Relaxed structures: Si3GeSn2

In Si3GeSn2, every Si atom was replaced by Zr, Mo or Pb. Each began in the structure of Si3GeSn2, and the atoms and the lattice relaxed within its symmetry.

Si3GeSn2 (Cm), relaxed in r2SCAN (VASP):
{"group": "Cm", "cell": {"a": 13.725, "b": 4.091, "c": 5.858, "beta": 115.12}, "sites": [["Ge", "2a", 0.3472, 0.5, 0.0834], ["Si", "2a", 0.3466, 0, 0.8537], ["Si", "2a", 0.4867, 0, 0.7229], ["Si", "2a", 0.4886, 0.5, 0.5057], ["Sn", "2a", 0.1644, 0.5, 0.1337], ["Sn", "2a", 0.1666, 0, 0.4505]]}

Si3GeSn2 (Cm), relaxed in LAK (VASP):
{"group": "Cm", "cell": {"a": 13.916, "b": 4.141, "c": 5.944, "beta": 115.11}, "sites": [["Ge", "2a", 0.1523, 0, 0.9162], ["Si", "2a", 0.0114, 0, 0.4928], ["Si", "2a", 0.0139, 0.5, 0.2776], ["Si", "2a", 0.1528, 0.5, 0.1474], ["Sn", "2a", 0.3336, 0.5, 0.5495], ["Sn", "2a", 0.336, 0, 0.8665]]}

Si3GeSn2 (Cm), relaxed in LDA (CP2K):
{"group": "Cm", "cell": {"a": 13.52, "b": 4.04, "c": 5.764, "beta": 115.12}, "sites": [["Ge", "2a", 0.3463, 0.5, 0.0832], ["Si", "2a", 0.3457, 0, 0.8529], ["Si", "2a", 0.4876, 0, 0.7243], ["Si", "2a", 0.4892, 0.5, 0.5055], ["Sn", "2a", 0.1647, 0.5, 0.1363], ["Sn", "2a", 0.1665, 0, 0.4478]]}

Zr3GeSn2 (Cm), relaxed in PBE (VASP):
{"group": "Cm", "cell": {"a": 10.755, "b": 4.187, "c": 5.912, "beta": 93.65}, "sites": [["Ge", "2a", 0.3914, 0.5, 0.1895], ["Sn", "2a", 0.1136, 0.5, 0.7158], ["Sn", "2a", 0.2549, 0, 0.4551], ["Zr", "2a", 0.0596, 0.5, 0.2053], ["Zr", "2a", 0.2543, 0, 0.9674], ["Zr", "2a", 0.4262, 0.5, 0.7169]]}

Zr3GeSn2 (Cm), relaxed in LAK (VASP):
{"group": "Cm", "cell": {"a": 10.93, "b": 4.208, "c": 5.963, "beta": 93.76}, "sites": [["Ge", "2a", 0.3894, 0.5, 0.1942], ["Sn", "2a", 0.115, 0.5, 0.711], ["Sn", "2a", 0.2553, 0, 0.4548], ["Zr", "2a", 0.0583, 0.5, 0.2005], ["Zr", "2a", 0.2542, 0, 0.9673], ["Zr", "2a", 0.4278, 0.5, 0.7222]]}

Zr3GeSn2 (Cm), relaxed in LDA (CP2K):
{"group": "Cm", "cell": {"a": 10.542, "b": 4.089, "c": 5.787, "beta": 93.15}, "sites": [["Ge", "2a", 0.3925, 0.5, 0.1859], ["Sn", "2a", 0.1132, 0.5, 0.7193], ["Sn", "2a", 0.2534, 0, 0.456], ["Zr", "2a", 0.0606, 0.5, 0.2096], ["Zr", "2a", 0.2546, 0, 0.968], ["Zr", "2a", 0.4257, 0.5, 0.7113]]}

Pb3GeSn2 (Cm), relaxed in PBE (VASP):
{"group": "Cm", "cell": {"a": 15.777, "b": 4.705, "c": 6.784, "beta": 115.46}, "sites": [["Ge", "2a", 0.329, 0.5, 0.575], ["Pb", "2a", 0.0023, 0.5, 0.2435], ["Pb", "2a", 0.3293, 0, 0.8067], ["Pb", "2a", 0.493, 0.5, 0.5145], ["Sn", "2a", 0.1681, 0, 0.9266], ["Sn", "2a", 0.1782, 0.5, 0.1837]]}

Pb3GeSn2 (Cm), relaxed in LAK (VASP):
{"group": "Cm", "cell": {"a": 15.982, "b": 4.776, "c": 6.876, "beta": 115.46}, "sites": [["Ge", "2a", 0.3287, 0.5, 0.0842], ["Pb", "2a", 0.0022, 0.5, 0.7603], ["Pb", "2a", 0.3292, 0, 0.8526], ["Pb", "2a", 0.4932, 0.5, 0.4716], ["Sn", "2a", 0.1684, 0, 0.4086], ["Sn", "2a", 0.1782, 0.5, 0.1726]]}

Pb3GeSn2 (Cm), relaxed in LDA (CP2K):
{"group": "Cm", "cell": {"a": 15.035, "b": 4.531, "c": 6.436, "beta": 115.32}, "sites": [["Ge", "2a", 0.3306, 0.5, 0.0826], ["Pb", "2a", 0.0011, 0.5, 0.7557], ["Pb", "2a", 0.3307, 0, 0.8517], ["Pb", "2a", 0.4933, 0.5, 0.4776], ["Sn", "2a", 0.1682, 0, 0.4121], ["Sn", "2a", 0.1761, 0.5, 0.1703]]}
